Relaxed structures: SnTiC2

Biaxial strain was applied to SnTiC2 in the (0001) plane. Positive strain is tensile. Indices refer to the conventional cell of the ordered crystal (R-3m). On the cubic axes of the simpler crystal in which Ti and Sn aren't told apart, (0001) is of the type {111}. The atoms and the rest of the lattice relaxed, so that the only stress is the imposed one.

SnTiC2 (R-3m), -1.2% biaxial strain in the (0001) plane, relaxed in PBEsol (GPAW):
{"group": "R-3m", "cell": {"a": 3.173, "c": 15.645}, "sites": [["C", "6c", 0, 0, 0.2444], ["Sn", "3a", 0, 0, 0], ["Ti", "3b", 0, 0, 0.5]]}

SnTiC2 (R-3m), -2.4% biaxial strain in the (0001) plane, relaxed in PBEsol (GPAW):
{"group": "R-3m", "cell": {"a": 3.135, "c": 15.765}, "sites": [["C", "6c", 0, 0, 0.2446], ["Sn", "3a", 0, 0, 0], ["Ti", "3b", 0, 0, 0.5]]}

SnTiC2 (R-3m), -3.6% biaxial strain in the (0001) plane, relaxed in PBEsol (GPAW):
{"group": "R-3m", "cell": {"a": 3.096, "c": 15.897}, "sites": [["C", "6c", 0, 0, 0.2447], ["Sn", "3a", 0, 0, 0], ["Ti", "3b", 0, 0, 0.5]]}

SnTiC2 (R-3m), -3.6% biaxial strain in the (0001) plane, other dimensions held, relaxed in PBEsol (GPAW):
{"group": "R-3m", "cell": {"a": 3.096, "c": 15.536}, "sites": [["C", "6c", 0, 0, 0.2446], ["Sn", "3a", 0, 0, 0], ["Ti", "3b", 0, 0, 0.5]]}
